Relaxed structures: NaBaGaF6

One point defect at a time was put into NaBaGaF6: Ga interstitial; O interstitial; Cu interstitial. The perfect cell has 27 atoms. Its lattice was held, and the atoms relaxed.

A neutral Ga interstitial in NaBaGaF6 (P312), 27-atom cell, spin-polarized, relaxed in HSE06:
28
Lattice="-2.7951 4.8412 5.3909 -2.7951 -4.8412 5.3909 5.5902 0 5.3909" pbc="T T T"
F -1.82 1.111 3.833
F 1.726 0.489 3.874
F 0.011 -1.703 4.061
Ga -2.783 1.474 5.397
Na 0.524 -0.215 5.751
F -1.873 3.069 5.775
F -1.373 -2.308 6.194
F 1.41 -2.268 6.253
F 3.796 -0.072 6.489
F -1.371 0.708 6.487
Ga 3.202 1.845 6.904
F 1.511 1.091 7.385
Ba -2.785 -0.886 7.981
Ba -0.365 2.991 8.033
Ba 3.16 -1.519 8.451
F -0.389 -1.535 8.716
F 1.529 -3.463 9.053
F -1.423 0.953 9.542
F -4.056 0.766 9.649
Ga -0.048 -2.905 9.886
F 1.407 2.395 9.958
Na 2.434 4.517 10.136
F 2.021 -0.276 10.629
Ga -2.78 1.652 10.726
Na -0.152 0.413 11.416
F -2.492 0.14 11.787
F 1.749 1.512 12.391
F -0.088 -1.163 13.119

A neutral Ga interstitial in NaBaGaF6 (P312), 27-atom cell, spin-polarized, relaxed in PBEsol:
28
Lattice="-2.7861 4.8256 5.3393 -2.7861 -4.8256 5.3393 5.5721 0 5.3393" pbc="T T T"
F -1.861 1.127 3.689
F 1.724 0.48 3.825
F 0.012 -1.677 4.036
Na 0.594 -0.221 5.733
F -1.852 3.066 5.685
F -1.386 -2.322 6.165
F 1.429 -2.295 6.218
F 3.693 -0.115 6.431
F -1.344 0.699 6.375
Ga 3.197 1.822 6.904
F 1.446 1.154 7.333
Ba -2.753 -0.859 7.899
Ba -0.407 2.987 7.952
Ba 3.15 -1.571 8.403
F -0.324 -1.466 8.602
F 1.51 -3.443 9.001
F -1.426 0.951 9.415
F -4.063 0.778 9.545
Ga -0.085 -2.852 9.818
F 1.365 2.386 9.857
Na 2.393 4.5 10.039
F 2.031 -0.295 10.518
Ga -2.773 1.638 10.638
Ga 2.796 1.472 10.654
Na -0.136 0.378 11.276
F -2.469 0.094 11.666
F 1.771 1.507 12.285
F 0.021 -1.132 13.054

A neutral Ga interstitial in NaBaGaF6 (P312), 27-atom cell, spin-polarized, relaxed in r2SCAN:
28
Lattice="-2.7778 4.8113 5.3826 -2.7778 -4.8113 5.3826 5.5556 0 5.3826" pbc="T T T"
F 1.613 0.584 3.831
F -1.831 1.093 3.799
F 0.012 -1.673 4.051
Ga -2.752 1.454 5.398
Na 0.532 -0.211 5.746
F -1.821 3.05 5.716
F -1.336 -2.266 6.21
F 1.442 -2.261 6.22
F 3.731 -0.097 6.453
F -1.34 0.706 6.483
Ga 3.18 1.813 6.902
F 1.503 1.059 7.403
Ba -2.744 -0.905 8.009
Ba -0.36 3.001 8.026
Ba 3.069 -1.535 8.447
F -0.229 -1.46 8.665
F 1.455 -3.525 9.037
F -1.417 0.936 9.507
F -4.069 0.793 9.636
Ga -0.078 -2.844 9.875
F 1.38 2.351 9.965
Na 2.404 4.461 10.116
F 2.016 -0.297 10.658
Ga -2.76 1.655 10.695
Na -0.133 0.412 11.389
F -2.469 0.139 11.749
F 1.769 1.516 12.398
F -0.089 -1.176 13.136

A neutral O interstitial in NaBaGaF6 (P312), 27-atom cell, relaxed in HSE06:
28
Lattice="-2.7951 4.8412 5.3909 -2.7951 -4.8412 5.3909 5.5902 0 5.3909" pbc="T T T"
F 1.901 0.304 4.111
F -0.744 -1.866 4.226
F -1.249 1.647 4.273
Na -0.014 -0.011 5.266
Ga 2.781 1.524 5.251
F 3.497 0.145 6.335
F 1.221 1.588 6.312
F -1.563 -3.268 6.425
F 0.743 -1.855 6.389
F -1.89 0.292 6.439
F -2.088 2.975 6.491
Ba 2.787 -1.698 8.026
Ba 0.021 3.193 8.011
Ba -2.67 -1.562 8.093
F 1.574 -3.389 9.606
F -0.617 -1.852 9.571
F 2.031 0.261 9.641
F -1.254 1.526 9.604
F -3.65 0.279 9.653
F 1.906 2.943 9.802
Na 0.022 0.013 10.696
Ga -2.809 1.605 10.715
Ga 2.797 1.59 10.773
Na 2.788 4.802 10.779
O 0.976 -1.946 11.675
F -1.979 0.276 11.788
F 1.272 1.426 11.908
F 0.194 -1.49 12.796

A neutral O interstitial in NaBaGaF6 (P312), 27-atom cell, relaxed in PBEsol:
28
Lattice="-2.7861 4.8256 5.3393 -2.7861 -4.8256 5.3393 5.5721 0 5.3393" pbc="T T T"
F 1.897 0.301 4.046
F -0.746 -1.854 4.167
F -1.234 1.657 4.228
Na -0.011 -0.011 5.208
Ga 2.768 1.528 5.195
Ga -2.783 1.585 5.337
F 1.195 1.6 6.247
F 0.76 -1.843 6.328
F 3.475 0.137 6.284
F -1.56 -3.251 6.38
F -1.873 0.286 6.395
F -2.09 2.975 6.455
Ba 2.781 -1.695 7.944
Ba 0.018 3.182 7.929
Ba -2.668 -1.552 8.012
F -0.608 -1.836 9.439
F 1.588 -3.363 9.51
F 2.032 0.251 9.534
F -1.245 1.516 9.485
F -3.65 0.268 9.551
F 1.881 2.943 9.707
Na 0.023 0.011 10.582
Ga -2.797 1.598 10.609
Na 2.775 4.793 10.69
O 0.966 -1.927 11.56
F -1.962 0.263 11.686
F 1.261 1.408 11.815
F 0.199 -1.546 12.748

A neutral O interstitial in NaBaGaF6 (P312), 27-atom cell, relaxed in r2SCAN:
28
Lattice="-2.7778 4.8113 5.3826 -2.7778 -4.8113 5.3826 5.5556 0 5.3826" pbc="T T T"
Na -0.025 -0.035 0.099
F 1.835 0.369 4.036
F -0.689 -1.835 4.178
F -1.25 1.633 4.268
Na -0.007 -0.001 5.254
Ga -2.774 1.582 5.398
F 1.178 1.686 6.207
F 0.799 -1.848 6.315
F 3.375 0.105 6.301
F -1.556 -3.184 6.409
F -1.864 0.273 6.426
F -2.068 2.951 6.519
Ba 2.738 -1.706 8.065
Ba -2.632 -1.522 8.146
Ba 0.029 3.163 8.051
F -0.461 -1.798 9.476
F -1.268 1.405 9.544
F 1.583 -3.465 9.589
F -3.716 0.297 9.645
F 1.986 0.286 9.634
F 1.907 2.955 9.827
Ga -0.013 -3.29 10.59
Na 0.026 -0.005 10.741
Ga -2.799 1.591 10.678
O 1.02 -1.979 11.657
F -1.996 0.252 11.763
F 1.268 1.404 11.927
F 0.209 -1.506 12.786

A neutral Cu interstitial in NaBaGaF6 (P312), 27-atom cell, spin-polarized, relaxed in HSE06:
28
Lattice="-2.7951 4.8412 5.3909 -2.7951 -4.8412 5.3909 5.5902 0 5.3909" pbc="T T T"
F 1.539 0.921 3.907
F -0.38 -1.816 4.112
F -1.267 1.552 4.19
F 3.128 -0.403 5.404
Na 0.02 0.092 5.438
Ga -2.751 1.624 5.403
F -1.831 -3.302 5.973
F -2.106 3.244 6.123
F 0.273 -1.881 6.655
F -1.716 0.704 6.724
F 1.16 0.892 7.334
Cu 2.556 2.167 7.341
Ba 2.596 -1.413 7.89
Ba -2.261 -1.634 7.999
Ba -0.602 3.288 8.277
F 1.614 -3.435 9.255
F 1.921 2.576 9.359
F -3.246 0.269 9.489
F -0.214 -1.531 9.57
F 2.255 -0.043 10.14
F -1.054 1.67 10.186
Ga 0.171 -3.29 10.45
Ga -2.844 1.561 10.77
Na 0.102 0.034 11.119
F 1.334 1.746 11.915
F -2.255 0.207 11.984
F 0.784 -1.111 12.939
Na 0.188 -0.222 15.221

A neutral Cu interstitial in NaBaGaF6 (P312), 27-atom cell, spin-polarized, relaxed in PBEsol:
28
Lattice="-2.7861 4.8256 5.3393 -2.7861 -4.8256 5.3393 5.5721 0 5.3393" pbc="T T T"
F 1.534 0.896 3.847
F -0.374 -1.802 4.047
F -1.283 1.511 4.098
F 3.173 -0.396 5.347
Na 0.015 0.081 5.366
Ga -2.745 1.602 5.351
F -1.841 -3.297 5.908
F -2.064 3.223 6.053
F 0.254 -1.857 6.623
F -1.703 0.681 6.672
F 1.158 0.871 7.246
Cu 2.555 2.146 7.277
Ba 2.608 -1.375 7.802
Ba -2.268 -1.653 7.914
Ba -0.575 3.273 8.184
F 1.62 -3.372 9.145
F 1.885 2.561 9.266
F -3.214 0.261 9.383
F -0.272 -1.515 9.512
F 2.223 -0.072 10.055
F -1.025 1.713 10.12
Ga 0.169 -3.269 10.35
Ga -2.832 1.566 10.668
Na 0.078 0.042 11.047
F 1.33 1.75 11.832
F -2.24 0.209 11.891
F 0.783 -1.111 12.836
Na 0.175 -0.207 15.078

A neutral Cu interstitial in NaBaGaF6 (P312), 27-atom cell, spin-polarized, relaxed in r2SCAN:
28
Lattice="-2.7778 4.8113 5.3826 -2.7778 -4.8113 5.3826 5.5556 0 5.3826" pbc="T T T"
F 1.525 0.927 3.903
F -0.386 -1.791 4.093
F -1.281 1.491 4.145
F 3.129 -0.392 5.393
Na 0.036 0.086 5.422
Ga -2.729 1.602 5.4
F -1.844 -3.301 5.928
F -2.078 3.239 6.066
F 0.242 -1.859 6.653
F -1.659 0.747 6.738
F 1.148 0.87 7.322
Cu 2.539 2.152 7.332
Ba 2.608 -1.385 7.901
Ba -2.254 -1.631 7.96
Ba -0.587 3.246 8.236
F 1.589 -3.419 9.209
F 1.883 2.517 9.348
F -3.211 0.279 9.449
F -0.199 -1.502 9.556
F 2.248 -0.098 10.214
F -1.03 1.692 10.205
Ga 0.176 -3.256 10.434
Ga -2.829 1.558 10.747
Na 0.084 0.038 11.132
F 1.34 1.732 11.925
F -2.238 0.205 11.957
F 0.736 -1.073 12.968
Na 0.175 -0.222 15.169
